Relaxed structures: NbW3S7Se

In NbW3S7Se, every Nb atom was replaced by V, Sn or Ta. Each began in the structure of NbW3S7Se, and the atoms and the lattice relaxed within its symmetry.

TaW3S7Se (P3m1), relaxed in rev-vdW-DF2 (VASP):
{"group": "P3m1", "cell": {"a": 3.224, "c": 24.831}, "sites": [["S", "1a", 0, 0, 0.0628], ["S", "1a", 0, 0, 0.1883], ["S", "1a", 0, 0, 0.5583], ["S", "1c", "2/3", "1/3", 0.309], ["S", "1c", "2/3", "1/3", 0.4379], ["S", "1c", "2/3", "1/3", 0.8152], ["S", "1c", "2/3", "1/3", 0.9408], ["Se", "1a", 0, 0, 0.6901], ["Ta", "1a", 0, 0, 0.3735], ["W", "1a", 0, 0, 0.878], ["W", "1c", "2/3", "1/3", 0.1256], ["W", "1c", "2/3", "1/3", 0.6206]]}

VW3S7Se (P3m1), held on the lattice of NbW3S7Se, spin-polarized, relaxed in rev-vdW-DF2 (VASP):
{"group": "P3m1", "cell": {"a": 3.222, "c": 24.781}, "sites": [["S", "1a", 0, 0, 0.0657], ["S", "1a", 0, 0, 0.1916], ["S", "1a", 0, 0, 0.555], ["S", "1c", "2/3", "1/3", 0.3144], ["S", "1c", "2/3", "1/3", 0.4329], ["S", "1c", "2/3", "1/3", 0.8149], ["S", "1c", "2/3", "1/3", 0.9409], ["Se", "1a", 0, 0, 0.6871], ["V", "1a", 0, 0, 0.3737], ["W", "1a", 0, 0, 0.8779], ["W", "1c", "2/3", "1/3", 0.1286], ["W", "1c", "2/3", "1/3", 0.6173]]}
